Relaxed structures: Ta4CN3

Hydrostatic pressure was applied to Ta4CN3. The atoms and the lattice relaxed at each pressure.

Ta4CN3 (R-3m), unstable to distortion according to a learned potential, relaxed in PBEsol (VASP):
{"group": "R-3m", "cell": {"a": 3.113, "c": 30.478}, "sites": [["C", "3b", 0, 0, 0.5], ["N", "3a", 0, 0, 0], ["N", "6c", 0, 0, 0.2515], ["Ta", "6c", 0, 0, 0.1269], ["Ta", "6c", 0, 0, 0.3731]]}

Ta4CN3 (R-3m), at 2.5 GPa, relaxed in PBEsol (VASP):
{"group": "R-3m", "cell": {"a": 3.105, "c": 30.418}, "sites": [["C", "3b", 0, 0, 0.5], ["N", "3a", 0, 0, 0], ["N", "6c", 0, 0, 0.2514], ["Ta", "6c", 0, 0, 0.1267], ["Ta", "6c", 0, 0, 0.3732]]}

Ta4CN3 (R-3m), at 5 GPa, relaxed in PBEsol (VASP):
{"group": "R-3m", "cell": {"a": 3.096, "c": 30.359}, "sites": [["C", "3b", 0, 0, 0.5], ["N", "3a", 0, 0, 0], ["N", "6c", 0, 0, 0.2514], ["Ta", "6c", 0, 0, 0.1266], ["Ta", "6c", 0, 0, 0.3734]]}

Ta4CN3 (R-3m), at 7.5 GPa, relaxed in PBEsol (VASP):
{"group": "R-3m", "cell": {"a": 3.089, "c": 30.297}, "sites": [["C", "3b", 0, 0, 0.5], ["N", "3a", 0, 0, 0], ["N", "6c", 0, 0, 0.2513], ["Ta", "6c", 0, 0, 0.1265], ["Ta", "6c", 0, 0, 0.3735]]}
